Relaxed structures: Li2Nb2O3S3

In Li2Nb2O3S3, every S atom was replaced by Se or Te. Each began in the structure of Li2Nb2O3S3, and the atoms and the lattice relaxed within its symmetry.

Li2Nb2O3Se3 (R3), held on the lattice of Li2Nb2O3S3, relaxed in PBEsol (VASP):
{"group": "R3", "cell": {"a": 5.662, "c": 15.79}, "sites": [["Li", "3a", 0, 0, 0.1794], ["Li", "3a", 0, 0, 0.7477], ["Nb", "3a", 0, 0, 0.0186], ["Nb", "3a", 0, 0, 0.4717], ["O", "9b", 0.0126, 0.618, 0.7677], ["Se", "9b", 0.0298, 0.3519, 0.2677]]}
